Relaxed structures: WAlBi

In WAlBi, a fraction x of the Bi atoms was replaced by Sb. Every composition used one cell of 12 atoms with 4 of these sites, and the atoms and the lattice relaxed.

W2Al2BiSb (Amm2), relaxed in PBE (VASP):
{"group": "Amm2", "cell": {"a": 4.957, "b": 4.964, "c": 8.839}, "sites": [["Al", "2a", 0, 0, 0.3454], ["Al", "2b", 0.5, 0, 0.8431], ["Bi", "2b", 0.5, 0, 0.1645], ["Sb", "2a", 0, 0, 0.6607], ["W", "2a", 0, 0, 0.989], ["W", "2b", 0.5, 0, 0.4974]]}

WAlSb (Fmm2), relaxed in PBE (VASP):
{"group": "Fmm2", "cell": {"a": 4.92, "b": 4.921, "c": 8.631}, "sites": [["Al", "4a", 0, 0, 0.66], ["Sb", "4a", 0, 0, 0.3374], ["W", "4a", 0, 0, 0.0026]]}
